Crystal record: Mn2Fe4CdPb (R-3m)

Mn2Fe4CdPb was modelled from Mn2Fe4CdGe (R-3m; itself made from MnFe2Al by substitution) by replacing Ge by Pb.

Method
VASP relaxed the cell in PBE, with PBE PAW potentials (Mn_pv, Fe, Cd, Pb_d), a 500 eV cutoff, Gaussian smearing of 0.1 eV. A copy was also relaxed with the machine-learned potential MACE-MPA-0.

Computing times, on virtual CPUs of a shared server
Method | k-points | One run
PBE (VASP) | 10×10×10 | 3.3 min on 12 CPUs
TPSS (VASP) | 10×10×10 | 17 min on 16 CPUs
MACE-MPA-0 | n/a | under 1 s on 1 CPU
One run is the wall time to compute the 8-atom cell from scratch, at fixed geometry with those k-points, plus any analysis of its bands, orbitals and charges, which differs between methods.

A machine-learned potential finds that this structure, once disturbed, distorts and gains at least 98 meV per atom. The formation energy's elemental references include antiferromagnetic fcc Mn. Bulk Mn2Fe4CdPb was computed with parallel spins. At its relaxed geometry under PBE, one antiparallel start ends about 40 meV per magnetic atom higher, and no other order was tried.

Structure
The crystal is trigonal (R-3m). Its primitive cell in JSON:
{"lattice_angstrom": [[-2.1623, 3.7453, 0.0], [2.1623, 3.7453, 0.0], [-2.1623, -1.2484, -7.1208]], "species": ["Mn", "Mn", "Fe", "Fe", "Fe", "Fe", "Pb", "Cd"], "fractional": [[0.7499, 0.5001, 0.7502], [0.2501, 0.4999, 0.2498], [0.3779, 0.2442, 0.8663], [0.1271, 0.7459, 0.6188], [0.8729, 0.2541, 0.3812], [0.6221, 0.7558, 0.1337], [0.0, 0.0, 0.0], [0.5, 0.0, 0.5]]}

Properties
Property | Method and value
Formation energy (eV/atom) | PBE gives 0.454, MACE-MPA-0 gives 0.432
Spin moment per atom (μB) | PBE gives 1.85
Volume per atom (Å³) | PBE gives 14.42, MACE-MPA-0 gives 14.45
Bulk modulus (GPa) | MACE-MPA-0 gives 110

It has no band gap in PBE, and the states at the Fermi level are mainly Fe d and Mn d.

Stability
At 0 K, MACE-MPA-0 finds it unstable, with imaginary vibration in a supercell of 32 atoms (down to 50i cm⁻¹). In PBE it is unstable against its elements.